Computed properties of Zn4Te2SeS (P-42m)

This crystal was derived from ZnTe (F-43m) by replacing 25% of the Te by Se in an ordered pattern, then replacing 33.3% of the Te by S in an ordered pattern.

PBEsol: plane-wave DFT (VASP), gave the structure
HSE06@PBE: hybrid DFT (GPAW), at the PBEsol geometry
MACE-MPA-0: machine-learned potential, relaxed for itself

Computing times, on virtual CPUs of a shared server
Method | k-points | One run
PBEsol (VASP) | 5×5×5 | not given
SCAN (GPAW) | 5×5×5 | 4.1 min on 4 CPUs
HSE06@PBE (GPAW) | 3×3×3 | 2.1 min on 2 CPUs
MACE-MPA-0 | n/a | under 1 s on 1 CPU
One run is the wall time to compute the 8-atom cell from scratch, at fixed geometry with those k-points, plus any analysis of its bands, orbitals and charges, which differs between methods.

Spin-orbit coupling is left out of the properties listed below, though the crystal holds Te. The formation energy's elemental references include the S8 molecule.

data_Zn4Te2SeS
_symmetry_space_group_name_H-M 'P-42m'
_symmetry_Int_Tables_number 111
_cell_length_a 5.797
_cell_length_b 5.797
_cell_length_c 5.769
_cell_angle_alpha 90
_cell_angle_beta 90
_cell_angle_gamma 90
loop_
_atom_site_label
_atom_site_fract_x
_atom_site_fract_y
_atom_site_fract_z
Zn1 0.2571 0.2571 0.7249
Se1 0 0 0.5
S1 0.5 0.5 0.5
Te1 0 0.5 0

At 0 K, PBEsol finds no imaginary vibration at the zone centre. Its PBEsol energy of mixing from Zn4Te3Se and Zn4SeS3 in the P-43m structure is +31 meV/atom.

Property | Method and value
Band gap (eV) | PBEsol gives 0.91, HSE06@PBE gives 1.86
Formation energy (eV/atom) | PBEsol gives −0.527, MACE-MPA-0 gives −0.587
Volume per atom (Å³) | PBEsol gives 24.23, MACE-MPA-0 gives 25.81
Bulk modulus (GPa) | PBEsol gives 59, MACE-MPA-0 gives 51

In PBEsol the gap is direct in this ordered cell. The force field Stillinger-Weber disagrees on the bulk modulus, giving 82 GPa. Local-orbital PBEsol+D3(BJ) in the program SIESTA disagrees on the formation energy, giving −0.350 eV/atom.